Relaxed structures: Ga2Al5As2Sb5

In Ga2Al5As2Sb5, every Al atom was replaced by B or In. Each began in the structure of Ga2Al5As2Sb5, and the atoms and the lattice relaxed within its symmetry.

Ga2B5As2Sb5 (R3m), relaxed in PBEsol:
{"group": "R3m", "cell": {"a": 3.729, "c": 66.72}, "sites": [["As", "3a", 0, 0, 0.8188], ["As", "3a", 0, 0, 0.9628], ["B", "3a", 0, 0, 0.1429], ["B", "3a", 0, 0, 0.2872], ["B", "3a", 0, 0, 0.4311], ["B", "3a", 0, 0, 0.7193], ["B", "3a", 0, 0, 0.8498], ["Ga", "3a", 0, 0, 0.5668], ["Ga", "3a", 0, 0, 0.9993], ["Sb", "3a", 0, 0, 0.1089], ["Sb", "3a", 0, 0, 0.2532], ["Sb", "3a", 0, 0, 0.3971], ["Sb", "3a", 0, 0, 0.5275], ["Sb", "3a", 0, 0, 0.6854]]}

Ga2B5As2Sb5 (R3m), relaxed in HSE06:
{"group": "R3m", "cell": {"a": 3.766, "c": 66.238}, "sites": [["As", "3a", 0, 0, 0.0371], ["As", "3a", 0, 0, 0.181], ["B", "3a", 0, 0, 0.1497], ["B", "3a", 0, 0, 0.281], ["B", "3a", 0, 0, 0.5691], ["B", "3a", 0, 0, 0.7131], ["B", "3a", 0, 0, 0.8571], ["Ga", "3a", 0, 0, 0.0005], ["Ga", "3a", 0, 0, 0.4325], ["Sb", "3a", 0, 0, 0.3152], ["Sb", "3a", 0, 0, 0.472], ["Sb", "3a", 0, 0, 0.6033], ["Sb", "3a", 0, 0, 0.7472], ["Sb", "3a", 0, 0, 0.8913]]}

Ga2In5As2Sb5 (R3m), relaxed in HSE06:
{"group": "R3m", "cell": {"a": 4.462, "c": 76.552}, "sites": [["As", "3a", 0, 0, 0.823], ["As", "3a", 0, 0, 0.9646], ["Ga", "3a", 0, 0, 0.5725], ["Ga", "3a", 0, 0, 0.9968], ["In", "3a", 0, 0, 0.1458], ["In", "3a", 0, 0, 0.2872], ["In", "3a", 0, 0, 0.4285], ["In", "3a", 0, 0, 0.7114], ["In", "3a", 0, 0, 0.8576], ["Sb", "3a", 0, 0, 0.1087], ["Sb", "3a", 0, 0, 0.2501], ["Sb", "3a", 0, 0, 0.3917], ["Sb", "3a", 0, 0, 0.5378], ["Sb", "3a", 0, 0, 0.6745]]}
